Relaxed structures: CdSe

In CdSe, one Cd atom in 16 was replaced by Sc or Zr. All runs used one cell of 32 atoms, in which the atoms and the lattice relaxed.

CdSe (F-43m), relaxed in B3LYP:
{"group": "F-43m", "cell": {"a": 6.237}, "sites": [["Cd", "4a", 0, 0, 0], ["Se", "4c", 0.25, 0.25, 0.25]]}

Sc substituting for Cd in CdSe (F-43m), 1 in 16, relaxed in r2SCAN (doubtful: a missing or small moment may come from starting with too little spin, or none):
{"group": "I-43m", "cell": {"a": 12.309}, "sites": [["Cd", "6b", 0, 0, 0.5], ["Cd", "24g", 0.0016, 0.2512, 0.2512], ["Sc", "2a", 0, 0, 0], ["Se", "8c", 0.1215, 0.1215, 0.8785], ["Se", "24g", 0.1249, 0.3748, 0.6252]]}

Sc substituting for Cd in CdSe (F-43m), 1 in 16, relaxed in PBEsol:
{"group": "I-43m", "cell": {"a": 12.2}, "sites": [["Cd", "6b", 0, 0, 0.5], ["Cd", "24g", 0.0016, 0.2511, 0.2511], ["Sc", "2a", 0, 0, 0], ["Se", "8c", 0.1219, 0.1219, 0.8781], ["Se", "24g", 0.1248, 0.3748, 0.6252]]}

Sc substituting for Cd in CdSe (F-43m), 1 in 16, relaxed in r2SCAN+D3(BJ)-ATM (doubtful: a missing or small moment may come from starting with too little spin, or none):
{"group": "I-43m", "cell": {"a": 12.257}, "sites": [["Cd", "6b", 0, 0, 0.5], ["Cd", "24g", 0.0014, 0.2512, 0.2512], ["Sc", "2a", 0, 0, 0], ["Se", "8c", 0.1217, 0.1217, 0.8783], ["Se", "24g", 0.125, 0.3749, 0.6251]]}

Sc substituting for Cd in CdSe (F-43m), 1 in 16, relaxed in HSE06 (doubtful: a missing or small moment may come from starting with too little spin, or none):
{"group": "I-43m", "cell": {"a": 12.333}, "sites": [["Cd", "6b", 0, 0, 0.5], ["Cd", "24g", 0.002, 0.2512, 0.2512], ["Sc", "2a", 0, 0, 0], ["Se", "8c", 0.1214, 0.1214, 0.8786], ["Se", "24g", 0.1247, 0.3747, 0.6253]]}

Zr substituting for Cd in CdSe (F-43m), 1 in 16, spin-polarized, relaxed in r2SCAN:
{"group": "I-43m", "cell": {"a": 12.299}, "sites": [["Cd", "6b", 0, 0, 0.5], ["Cd", "24g", 0.0001, 0.2514, 0.7486], ["Se", "8c", 0.1248, 0.1248, 0.8752], ["Se", "24g", 0.1246, 0.1246, 0.3745], ["Zr", "2a", 0, 0, 0]]}

Zr substituting for Cd in CdSe (F-43m), 1 in 16, spin-polarized, relaxed in PBEsol (doubtful):
{"group": "I-43m", "cell": {"a": 12.218}, "sites": [["Cd", "6b", 0, 0, 0.5], ["Cd", "24g", 0.0017, 0.2518, 0.2518], ["Se", "8c", 0.1224, 0.1224, 0.8776], ["Se", "24g", 0.125, 0.125, 0.375], ["Zr", "2a", 0, 0, 0]]}

Zr substituting for Cd in CdSe (F-43m), 1 in 16, spin-polarized, relaxed in r2SCAN+D3(BJ)-ATM:
{"group": "I-43m", "cell": {"a": 12.249}, "sites": [["Cd", "6b", 0, 0, 0.5], ["Cd", "24g", 0.0001, 0.2515, 0.7485], ["Se", "8c", 0.1249, 0.1249, 0.8751], ["Se", "24g", 0.1246, 0.1246, 0.3745], ["Zr", "2a", 0, 0, 0]]}
